Computed properties of NbWS3Se (Pmm2)

This crystal was modelled from NbWS3Te (Pmm2; itself made from WS2 by substitution) by replacing Te by Se.

GPAW relaxed the cell in PBE+D3(BJ), with GPAW's PBE PAW data sets, plane waves to 500 eV, Gaussian smearing of 0.1 eV, D3(BJ) dispersion.

Computing times, on virtual CPUs of a shared server
Method | k-points | One run
PBE+D3(BJ) (GPAW) | 10×3×6 | 2 min on 6 CPUs
SCAN (GPAW) | 10×3×6 | 4 min on 8 CPUs
One run is the wall time to compute the 12-atom cell from scratch, at fixed geometry with those k-points, plus any analysis of its bands, orbitals and charges, which differs between methods.

The density of states is a broadened average over interpolated bands, and can be 20% or more from the value at the Fermi level itself. The formation energy's elemental references include the S8 molecule.

Method | Formation energy (eV/atom) | Volume per atom (Å³) | Density of states within 0.4 eV of E_F (states/eV per atom)
PBE+D3(BJ) | −0.981 | 18.62 | 0.41

It has no band gap in PBE+D3(BJ), and the states at the Fermi level are mainly Nb d and W d.

{"space_group": "Pmm2 (No. 25)", "abc_angstrom": [3.264, 12.112, 5.653], "angles": [90, 90, 90], "sites": [["S", "2g", 0, 0.1264, 0.8286], ["S", "2g", 0, 0.3686, 0.1635], ["S", "2h", 0.5, 0.1291, 0.3385], ["Nb", "1a", 0, 0, 0.1715], ["Nb", "1d", 0.5, 0.5, 0.3186], ["Se", "2h", 0.5, 0.3623, 0.6693], ["W", "1c", 0.5, 0, 0.6634], ["W", "1b", 0, 0.5, 0.8467]]}